HfNbIn (I4mm)

The starting structure is a calculated one from the Alexandria database (agm001840758).

Structure relaxed by r2SCAN in our DFT code. Also run on that structure: the hybrid HSE06 (our DFT code). Relaxed separately: PBEsol (our DFT code) and the machine-learned potential PET-OMAD-S.

Computing times, on virtual CPUs of a shared AMD EPYC server
Method | k-points | One run
r2SCAN (our DFT code) | 11×11×11 | 47 s on 1 CPU
r2SCAN (VASP) | 11×11×11 | not given
PBEsol (our DFT code) | 11×11×11 | 27 s on 1 CPU
OFR2 (VASP) | 11×11×11 | not given
r2SCAN+D3(BJ) (our DFT code) | 11×11×11 | 42 s on 1 CPU
HSE06 (our DFT code) | 10×10×10 | 73 s on 6 CPUs
PET-OMAD-S | n/a | under 1 s on 1 CPU
One run is the wall time to compute the 3-atom cell from scratch, at fixed geometry with those k-points, plus any analysis of its bands, orbitals and charges, which differs between methods.

The Fermi velocity is from interpolated bands, which at times puts it 10 to 20% too low. HSE06 tends to make a metal's bands too wide and its moments too large, so a GGA is often nearer to measurement. The density of states is a broadened average over interpolated bands, and can be 20% or more from the value at the Fermi level itself.

The crystal is tetragonal (I4mm). Its primitive cell in POSCAR format:
HfNbIn
1.0
0 -3.5657 0
-3.5657 0 0
1.7829 -1.7829 -4.8191
Nb In Hf
1 1 1
Direct
0.3409 0.6591 0.3183
0.678 0.322 0.644
0.0005 0.9995 0.9989

Formation energy (eV/atom): r2SCAN gives −0.087, PBEsol gives −0.054, PET-OMAD-S gives −0.064
Volume per atom (Å³): r2SCAN gives 20.42, PBEsol gives 19.91, PET-OMAD-S gives 20.02
Density of states at E_F (states/eV per atom): r2SCAN gives 1.01, HSE06 gives 0.78, PBEsol gives 1.07
Highest phonon at Γ (cm⁻¹): PBEsol gives 181, PET-OMAD-S gives 180
Mean Fermi velocity (10⁵ m/s): r2SCAN gives 2.4, HSE06 gives 2.7, PBEsol gives 2.4

It has no band gap in r2SCAN, and the states at the Fermi level are mainly Nb d and Hf d. It has none in HSE06 either.

At 0 K, PBEsol finds it unstable against strain.